Relaxed structures: TlBiSe2

One point defect at a time was put into TlBiSe2: Se vacancy; Tl vacancy; Bi-on-Tl antisite. The perfect cell has 28 atoms. Its lattice was held, and the atoms relaxed.

A neutral Se vacancy in TlBiSe2 (R-3m), 28-atom cell, relaxed in PBEsol (VASP):
{"group": "R3", "cell": {"a": 11.219, "c": 22.179}, "sites": [["Bi", "3a", 0, 0, 0.573], ["Bi", "9b", 0.044, 0.82, 0.2383], ["Bi", "9b", 0.1463, 0.4282, 0.5719], ["Se", "3a", 0, 0, 0.8311], ["Se", "9b", 0.0386, 0.8012, 0.5003], ["Se", "9b", 0.0528, 0.8096, 0.9783], ["Se", "9b", 0.136, 0.4271, 0.8286], ["Se", "9b", 0.1408, 0.4216, 0.3119], ["Tl", "3a", 0, 0, 0.0692], ["Tl", "9b", 0.049, 0.8102, 0.7367], ["Tl", "9b", 0.1452, 0.4372, 0.0721]]}

A neutral Tl vacancy in TlBiSe2 (R-3m), 28-atom cell, relaxed in PBEsol (VASP):
{"group": "R-3", "cell": {"a": 11.219, "c": 22.179}, "sites": [["Bi", "3b", 0, 0, 0.5], ["Bi", "18f", 0.0427, 0.8063, 0.1667], ["Se", "6c", 0, 0, 0.2425], ["Se", "18f", 0.0477, 0.8105, 0.425], ["Se", "18f", 0.0492, 0.8099, 0.9073], ["Tl", "18f", 0.0503, 0.8053, 0.6661]]}

A neutral Bi-on-Tl antisite in TlBiSe2 (R-3m), 28-atom cell, spin-polarized, relaxed in PBEsol (VASP):
{"group": "R-3", "cell": {"a": 11.219, "c": 22.179}, "sites": [["Bi", "3a", 0, 0, 0], ["Bi", "3b", 0, 0, 0.5], ["Bi", "18f", 0.0469, 0.8084, 0.1667], ["Se", "6c", 0, 0, 0.2394], ["Se", "18f", 0.0392, 0.8177, 0.9111], ["Se", "18f", 0.0509, 0.8111, 0.4262], ["Tl", "18f", 0.0487, 0.8123, 0.6675]]}
